Crystal record: Y4AsSb2Se (Imma)

Y4AsSb2Se was derived from Y4AsP2Se (P2/m) by replacing P by Sb, then rearranging the Sb and As atoms into a pattern of space group Imma.

We optimised the atoms and lattice with plane-wave r2SCAN in our DFT code, keeping the symmetry. For comparison we relaxed it with PBEsol (our DFT code) and the machine-learned potential PET-OMat-S.

Computing times, on virtual CPUs of a shared AMD EPYC server
Method | k-points | One run
r2SCAN (our DFT code) | 6×6×6 | 97 s on 2 CPUs
r2SCAN (VASP) | 6×6×6 | not given
PBEsol (our DFT code) | 6×6×6 | 1.7 min on 2 CPUs
v2-sregTM (VASP) | 6×6×6 | not given
HSE06 (our DFT code) | 6×6×6 | 70 s on 16 CPUs
HISS (our DFT code) | 6×6×6 | 68 s on 16 CPUs
PET-OMat-S | n/a | under 1 s on 1 CPU
One run is the wall time to compute the 16-atom cell from scratch, at fixed geometry with those k-points, plus any analysis of its bands, orbitals and charges, which differs between methods.

The density of states is a broadened average over interpolated bands, and can be 20% or more from the value at the Fermi level itself. The k-mesh alone can make changes of about 3% in the density of states, so its trend here is hardly resolved.

The crystal is orthorhombic (Imma). Its primitive cell in fractional coordinates:
a, b, c = 8.499, 8.499, 8.499 Å; α, β, γ = 90.05°, 120.02°, 119.93°
Sb 0 0 0.5
Sb 0.5 0.5 0.5
Sb 0.5 0 0.5
Sb 0.5 0.5 0
As 0 0.5 0.5
As 0 0 0
Se 0 0.5 0
Se 0.5 0 0
Y 0.4953 0.75 0.2453
Y 0.9964 0.25 0.2464
Y 0.5047 0.25 0.7547
Y 0.0036 0.75 0.7536
Y 0 0.2523 0.7523
Y 0.5 0.7523 0.7523
Y 0.5 0.2477 0.2477
Y 0 0.7477 0.2477

At 0 K, PBEsol finds no imaginary vibration at the zone centre. In r2SCAN another ordering, of space group Imma, lies 21 meV/atom lower.

Formation energy (eV/atom): r2SCAN gives −1.672, PBEsol gives −1.460, PET-OMat-S gives −1.413
Volume per atom (Å³): r2SCAN gives 27.14, PBEsol gives 26.06, PET-OMat-S gives 27.19
Bulk modulus (GPa): PBEsol gives 74, PET-OMat-S gives 65
Density of states within 0.4 eV of E_F (states/eV per atom): r2SCAN gives 0.25, PBEsol gives 0.26
Shear modulus (GPa): PBEsol gives 46, PET-OMat-S gives 39

It has no band gap in r2SCAN, and the states at the Fermi level are mainly Y d. It has none in HSE06 or HISS either.